Relaxed structures: WIr3

In WIr3, one W atom in 6 was replaced by V, Cr or Nb. All runs used one cell of 24 atoms, in which the atoms and the lattice relaxed.

V substituting for W in WIr3 (P63/mmc), 1 in 6, relaxed in PBEsol:
{"group": "R32", "cell": {"a": 9.484, "c": 13.115}, "sites": [["Ir", "9d", 0, 0.1673, 0], ["Ir", "9e", 0, 0.4995, 0.5], ["Ir", "18f", 0.0001, 0.1664, 0.334], ["Ir", "18f", 0.0009, 0.4999, 0.1665], ["V", "3b", 0, 0, 0.5], ["W", "6c", 0, 0, 0.1673], ["W", "9d", 0, 0.6662, 0]]}

V substituting for W in WIr3 (P63/mmc), 1 in 6, relaxed in HSE06:
{"group": "R32", "cell": {"a": 9.475, "c": 13.092}, "sites": [["Ir", "9d", 0, 0.1673, 0], ["Ir", "9e", 0, 0.4996, 0.5], ["Ir", "18f", 0.0001, 0.1664, 0.3341], ["Ir", "18f", 0.0009, 0.4998, 0.1665], ["V", "3b", 0, 0, 0.5], ["W", "6c", 0, 0, 0.1674], ["W", "9d", 0, 0.6662, 0]]}

Cr substituting for W in WIr3 (P63/mmc), 1 in 6, spin-polarized, relaxed in PBEsol:
{"group": "R32", "cell": {"a": 9.481, "c": 13.098}, "sites": [["Cr", "3b", 0, 0, 0.5], ["Ir", "9d", 0, 0.1676, 0], ["Ir", "9e", 0, 0.4993, 0.5], ["Ir", "18f", 0.0002, 0.1657, 0.6658], ["Ir", "18f", 0.0007, 0.4997, 0.1663], ["W", "6c", 0, 0, 0.1671], ["W", "9d", 0, 0.6666, 0]]}

Cr substituting for W in WIr3 (P63/mmc), 1 in 6, spin-polarized, relaxed in HSE06 (doubtful):
{"group": "R32", "cell": {"a": 9.495, "c": 13.093}, "sites": [["Cr", "3b", 0, 0, 0.5], ["Ir", "9d", 0, 0.1677, 0], ["Ir", "9e", 0, 0.4989, 0.5], ["Ir", "18f", 0.0009, 0.1678, 0.6669], ["Ir", "18f", 0.0034, 0.5016, 0.8337], ["W", "6c", 0, 0, 0.1684], ["W", "9d", 0, 0.6665, 0]]}

Nb substituting for W in WIr3 (P63/mmc), 1 in 6, relaxed in PBEsol:
{"group": "R32", "cell": {"a": 9.517, "c": 13.168}, "sites": [["Ir", "9d", 0, 0.1669, 0], ["Ir", "9e", 0, 0.4996, 0.5], ["Ir", "18f", 0.0001, 0.1684, 0.6674], ["Ir", "18f", 0.0015, 0.5005, 0.8331], ["Nb", "3b", 0, 0, 0.5], ["W", "6c", 0, 0, 0.1672], ["W", "9d", 0, 0.6659, 0]]}

Nb substituting for W in WIr3 (P63/mmc), 1 in 6, relaxed in HSE06:
{"group": "R32", "cell": {"a": 9.511, "c": 13.145}, "sites": [["Ir", "9d", 0, 0.167, 0], ["Ir", "9e", 0, 0.4996, 0.5], ["Ir", "18f", 0.0001, 0.1686, 0.6675], ["Ir", "18f", 0.0016, 0.5006, 0.8331], ["Nb", "3b", 0, 0, 0.5], ["W", "6c", 0, 0, 0.1672], ["W", "9d", 0, 0.6658, 0]]}
